Sr8Sb4OH2 (I4/mmm)

Sr8Sb4OH2 was built from Ba8Sb4OH2 (I4/mmm) by replacing Ba by Sr.

Structure relaxed by PBEsol in the program VASP. Relaxed separately: the machine-learned potential MACE-MPA-0.

Computing times, on virtual CPUs of a shared server
Method | k-points | One run
PBEsol (VASP) | 6×6×6 | 2.8 min on 12 CPUs
MACE-MPA-0 | n/a | 1 s on 1 CPU
One run is the wall time to compute the 15-atom cell from scratch, at fixed geometry with those k-points, plus any analysis of its bands, orbitals and charges, which differs between methods.

Band gap (eV): PBEsol gives 0.94
Formation energy (eV/atom): PBEsol gives −1.246, MACE-MPA-0 gives −1.235
Volume per atom (Å³): PBEsol gives 28.07, MACE-MPA-0 gives 29.05
Bulk modulus (GPa): MACE-MPA-0 gives 38
Harmonic-mean hole mass (m_e): PBEsol gives 0.43

In PBEsol the gap is direct; the valence edge is mainly Sb p; the conduction edge is mainly Sr d.

At 0 K, MACE-MPA-0 finds it unstable, with imaginary vibration in a supercell of 60 atoms (down to 69i cm⁻¹).

The crystal is tetragonal (I4/mmm). Its primitive cell in fractional coordinates:
a, b, c = 4.878, 4.878, 18.028 Å; α, β, γ = 97.78°, 82.22°, 90°
H 0.7288 0.2712 0.5425
H 0.2712 0.7288 0.4575
O 0 0 0
Sb 0.5671 0.4329 0.8659
Sb 0.4329 0.5671 0.1341
Sb 0.8206 0.1794 0.3588
Sb 0.1794 0.8206 0.6412
Sr 0.5 0 0
Sr 0 0.5 0
Sr 0.9167 0.0833 0.1667
Sr 0.0833 0.9167 0.8333
Sr 0.25 0.25 0.5
Sr 0.75 0.75 0.5
Sr 0.6601 0.3399 0.6798
Sr 0.3399 0.6601 0.3202